Relaxed structures: La9AlSn2

In La9AlSn2, one Sn atom in 4 was replaced by In or Bi. All runs used one cell of 24 atoms, in which the atoms and the lattice relaxed.

La9AlSn2 (P4/mmm), relaxed in r2SCAN+D3(BJ)-ATM:
{"group": "P4/mmm", "cell": {"a": 4.997, "c": 15.007}, "sites": [["Al", "1c", 0.5, 0.5, 0], ["La", "1a", 0, 0, 0], ["La", "2e", 0, 0.5, 0.5], ["La", "2g", 0, 0, 0.3314], ["La", "4i", 0, 0.5, 0.1639], ["Sn", "2h", 0.5, 0.5, 0.3322]]}

In substituting for Sn in La9AlSn2 (P4/mmm), 1 in 4, relaxed in r2SCAN:
{"group": "I4mm", "cell": {"a": 7.115, "c": 30.226}, "sites": [["Al", "2a", 0, 0, 0.0002], ["Al", "2a", 0, 0, 0.4999], ["In", "2a", 0, 0, 0.166], ["La", "4b", 0, 0.5, 0.0002], ["La", "4b", 0, 0.5, 0.1655], ["La", "4b", 0, 0.5, 0.3342], ["La", "8c", 0.2479, 0.2479, 0.7506], ["La", "8c", 0.2486, 0.2486, 0.5815], ["La", "8c", 0.2498, 0.2498, 0.4179], ["Sn", "2a", 0, 0, 0.3334], ["Sn", "2a", 0, 0, 0.6663], ["Sn", "2a", 0, 0, 0.8343]]}

In substituting for Sn in La9AlSn2 (P4/mmm), 1 in 4, relaxed in PBEsol:
{"group": "I4mm", "cell": {"a": 6.966, "c": 29.678}, "sites": [["Al", "2a", 0, 0, 0], ["Al", "2a", 0, 0, 0.5], ["In", "2a", 0, 0, 0.1662], ["La", "4b", 0, 0.5, 0.0005], ["La", "4b", 0, 0.5, 0.1645], ["La", "4b", 0, 0.5, 0.3349], ["La", "8c", 0.2478, 0.2478, 0.7505], ["La", "8c", 0.2482, 0.2482, 0.5816], ["La", "8c", 0.2496, 0.2496, 0.4179], ["Sn", "2a", 0, 0, 0.3333], ["Sn", "2a", 0, 0, 0.6665], ["Sn", "2a", 0, 0, 0.8342]]}

In substituting for Sn in La9AlSn2 (P4/mmm), 1 in 4, relaxed in r2SCAN+D3(BJ)-ATM:
{"group": "I4mm", "cell": {"a": 7.07, "c": 30.056}, "sites": [["Al", "2a", 0, 0, 0.0002], ["Al", "2a", 0, 0, 0.4999], ["In", "2a", 0, 0, 0.166], ["La", "4b", 0, 0.5, 0.0001], ["La", "4b", 0, 0.5, 0.1654], ["La", "4b", 0, 0.5, 0.3344], ["La", "8c", 0.2479, 0.2479, 0.7506], ["La", "8c", 0.2485, 0.2485, 0.5814], ["La", "8c", 0.2497, 0.2497, 0.418], ["Sn", "2a", 0, 0, 0.3335], ["Sn", "2a", 0, 0, 0.6663], ["Sn", "2a", 0, 0, 0.8343]]}

Bi substituting for Sn in La9AlSn2 (P4/mmm), 1 in 4, relaxed in r2SCAN:
{"group": "I4mm", "cell": {"a": 7.112, "c": 30.256}, "sites": [["Al", "2a", 0, 0, 0.5002], ["Al", "2a", 0, 0, 0.9996], ["Bi", "2a", 0, 0, 0.1665], ["La", "4b", 0, 0.5, 0.1658], ["La", "4b", 0, 0.5, 0.3348], ["La", "4b", 0, 0.5, 0.4993], ["La", "8c", 0.2454, 0.2454, 0.7507], ["La", "8c", 0.2471, 0.2471, 0.5812], ["La", "8c", 0.2499, 0.2499, 0.9181], ["Sn", "2a", 0, 0, 0.3338], ["Sn", "2a", 0, 0, 0.6662], ["Sn", "2a", 0, 0, 0.8338]]}

Bi substituting for Sn in La9AlSn2 (P4/mmm), 1 in 4, relaxed in PBEsol:
{"group": "I4mm", "cell": {"a": 6.967, "c": 29.701}, "sites": [["Al", "2a", 0, 0, 0.5002], ["Al", "2a", 0, 0, 0.9997], ["Bi", "2a", 0, 0, 0.1664], ["La", "4b", 0, 0.5, 0.1654], ["La", "4b", 0, 0.5, 0.3353], ["La", "4b", 0, 0.5, 0.4992], ["La", "8c", 0.2481, 0.2481, 0.7506], ["La", "8c", 0.2482, 0.2482, 0.5814], ["La", "8c", 0.2499, 0.2499, 0.9179], ["Sn", "2a", 0, 0, 0.334], ["Sn", "2a", 0, 0, 0.6662], ["Sn", "2a", 0, 0, 0.8336]]}

Bi substituting for Sn in La9AlSn2 (P4/mmm), 1 in 4, relaxed in r2SCAN+D3(BJ)-ATM:
{"group": "I4mm", "cell": {"a": 7.068, "c": 30.084}, "sites": [["Al", "2a", 0, 0, 0.5001], ["Al", "2a", 0, 0, 0.9996], ["Bi", "2a", 0, 0, 0.1665], ["La", "4b", 0, 0.5, 0.1656], ["La", "4b", 0, 0.5, 0.3349], ["La", "4b", 0, 0.5, 0.4996], ["La", "8c", 0.2457, 0.2457, 0.7507], ["La", "8c", 0.2474, 0.2474, 0.5811], ["La", "8c", 0.2499, 0.2499, 0.9182], ["Sn", "2a", 0, 0, 0.3339], ["Sn", "2a", 0, 0, 0.6661], ["Sn", "2a", 0, 0, 0.8338]]}
